Crystal record: Mn3NiAs (P4/mmm)

Mn3NiAs was derived from Mn3NiN (P4/mmm; itself made from Mn4N by substitution) by replacing N by As.

The geometry is from PBEsol (VASP, 520 eV cutoff) under symmetry constraints. Values from the machine-learned potential PET-OMat-S follow a separate relaxation.

Computing times, on virtual CPUs of a shared server
Method | k-points | One run
PBEsol (VASP) | 10×10×10 | 96 s on 8 CPUs
PET-OMat-S | n/a | under 1 s on 1 CPU
One run is the wall time to compute the 5-atom cell from scratch, at fixed geometry with those k-points, plus any analysis of its bands, orbitals and charges, which differs between methods.

A machine-learned potential finds that this structure, once disturbed, distorts and gains at least 579 meV per atom. The formation energy's elemental references include antiferromagnetic fcc Mn. The density of states is a broadened average over interpolated bands, and can be 20% or more from the value at the Fermi level itself. Bulk Mn3NiAs was computed with parallel spins. At its relaxed geometry under PBEsol, the lower of two antiparallel starts ends about 65 meV per magnetic atom lower, so the moment, gap and stability given are not the ground state's.

The crystal is tetragonal (P4/mmm). Its primitive cell in extended XYZ format, in Å:
5
Lattice="3.1348 0 3.1348 3.1348 0 -3.1348 0 4.267 0" pbc="T T T"
As 3.135 2.134 0
Mn 0 0 0
Mn 1.567 2.134 1.567
Mn 1.567 2.134 -1.567
Ni 3.135 0 0

Formation energy (eV/atom): PBEsol gives 0.783, PET-OMat-S gives 0.595
Spin moment per atom (μB): PBEsol gives 2.14
Volume per atom (Å³): PBEsol gives 16.77, PET-OMat-S gives 17.55
Density of states at E_F (states/eV per atom): PBEsol gives 0.80

It has no band gap in PBEsol, and the states at the Fermi level are mainly Mn d.

At 0 K, PET-OMat-S finds it unstable, with imaginary vibration at the zone centre (down to 146i cm⁻¹). In PBEsol it is unstable against its elements.